Mn5FePt2Ni8 (P-1)

This crystal was built from Fe3PtNi4 (C2/m; itself made from NiFe by substitution) by replacing 83.3% of the Fe by Mn in an ordered pattern.

How was it computed?
The geometry is from PBEsol (420 eV cutoff) under symmetry constraints. Single-point runs followed with the hybrid HSE06.

Computing times, on virtual CPUs of a shared AMD EPYC server
Method | k-points | One run
PBEsol | 8×5×5 | 2.9 min on 4 CPUs
r2SCAN | 8×5×5 | 2.1 min on 4 CPUs
HSE06 | 8×5×5 | 6.7 min on 16 CPUs
PBEsol+DMFT (w2dynamics) | 8×6×6 | not given
One run is the wall time to compute the 16-atom cell from scratch, at fixed geometry with those k-points, plus any analysis of its bands, orbitals and charges, which differs between methods. DMFT's k-points and times are for primitive cells, which can have fewer atoms, and one run covers its bands and all the iterations of its loop.

The formation energy's elemental references include antiferromagnetic fcc Mn. HSE06 tends to make a metal's bands too wide and its moments too large, so a GGA is often nearer to measurement. The spins were started parallel, and another order may lie lower.

What does the calculation predict?
Property | PBEsol | HSE06
Formation energy (eV/atom) | −0.045 | n/a
Spin moment per atom (μB) | 1.42 | 1.82
Volume per atom (Å³) | 11.70 | n/a

It has no band gap in PBEsol, and the states at the Fermi level are mainly Ni d and Mn d. It has none in HSE06 either. Dynamical mean-field theory (PBEsol+DMFT in w2dynamics; U = 6.6 eV and J = 0.82 eV on Fe d; U = 6 eV and J = 0.76 eV on Mn d; U = 8.5 eV and J = 0.93 eV on Ni d) describes the paramagnet at 600 K. Such results depend on U and J. The paramagnet is a bad metal, in which d electrons of Mn and Fe scatter too strongly to form quasiparticles, so it has no mass enhancement. It has unscreened d moments of up to 3.5 μB.

What is known of its stability?
At 0 K, the machine-learned potential MACE-MPA-0 finds no imaginary vibration in a supercell of 32 atoms. Its PBEsol energy of mixing from Fe3PtNi4 and Mn3PtNi4 in the C2/m structure is +6 meV/atom.

Where are the atoms?
The crystal is triclinic (P-1). Its primitive cell in extended XYZ format, in Å:
16
Lattice="-1.8348 3.5324 1.8146 1.8342 -3.532 5.4425 5.4772 3.5175 -1.8145" pbc="T T T"
Mn 1.813 0.029 5.489
Mn 1.817 0.015 1.768
Mn 3.656 -0.007 3.628
Mn 3.66 3.503 0.046
Mn 3.663 3.489 3.583
Fe 1.821 3.525 1.814
Ni 1.883 -1.705 3.63
Ni 0.048 1.815 1.812
Ni 1.845 1.809 0.013
Ni 1.847 1.794 3.615
Ni 3.629 1.725 5.456
Ni 3.632 1.709 1.801
Ni 3.594 5.235 1.817
Ni 5.428 1.69 3.626
Pt 7.293 -0.016 3.626
Pt 0.018 0.002 3.631